LiKMoO4 (I-4)

This crystal was derived from LiAgMoO4 (I-4) by replacing Ag by K.

r2SCAN: meta-GGA DFT (our DFT code), gave the structure
HSE06: hybrid DFT (VASP), at the r2SCAN geometry
PBEsol: plane-wave DFT (our DFT code), relaxed for itself
SevenNet-0: machine-learned potential, relaxed for itself

Computing times, on virtual CPUs of a shared AMD EPYC server
Method | k-points | One run
r2SCAN (our DFT code) | 7×7×7 | 73 s on 1 CPU
PBEsol (our DFT code) | 7×7×7 | 48 s on 1 CPU
r2SCAN (our DFT code, second run) | 7×7×7 | 26 s on 1 CPU
DD-r2SCANH (VASP) | 4×4×4 | not given
HSE06 (VASP) | 4×4×4 | not given
SevenNet-0 | n/a | under 1 s on 1 CPU
One run is the wall time to compute the 7-atom cell from scratch, at fixed geometry with those k-points, plus any analysis of its bands, orbitals and charges, which differs between methods. One run of DD-r2SCANH (VASP) leaves out the run for its permittivity.

A machine-learned potential finds that this structure, once disturbed, distorts and gains at least 11 meV per atom.

The crystal is tetragonal (I-4). Its primitive cell in extended XYZ format, in Å:
7
Lattice="-2.8288 2.8288 4.1216 2.8288 -2.8288 4.1216 2.8288 2.8288 -4.1216" pbc="T T T"
Li 0 0 0
O 1.531 -0.654 1.054
O 2.175 1.297 3.068
O 4.126 0.654 1.054
O 3.483 -1.297 3.068
Mo 2.829 0 2.061
K 0 0 4.122

K has 4 O at 2.74 Å; Li has 4 O at 1.97 Å; Mo has 4 O at 1.77 Å.

Property | Method and value
Band gap (eV) | r2SCAN gives 5.02, HSE06 gives 6.13, PBEsol gives 4.63
Formation energy (eV/atom) | r2SCAN gives −2.242, PBEsol gives −2.122
Volume per atom (Å³) | r2SCAN gives 18.85, PBEsol gives 18.85, SevenNet-0 gives 19.78
Mean static permittivity | r2SCAN gives 4.9, PBEsol gives 5.1
Bulk modulus (GPa) | PBEsol gives 25, SevenNet-0 gives 24
Harmonic-mean electron mass (m_e) | r2SCAN gives 3.161

In r2SCAN the valence edge is mainly O p; the conduction edge is mainly Mo d and O p. The hybrid DD-r2SCANH in the program VASP disagrees on the band gap, giving 8.70 eV.

At 0 K, r2SCAN finds no imaginary vibration at the zone centre, though SevenNet-0 finds a vibration that is very soft or unstable.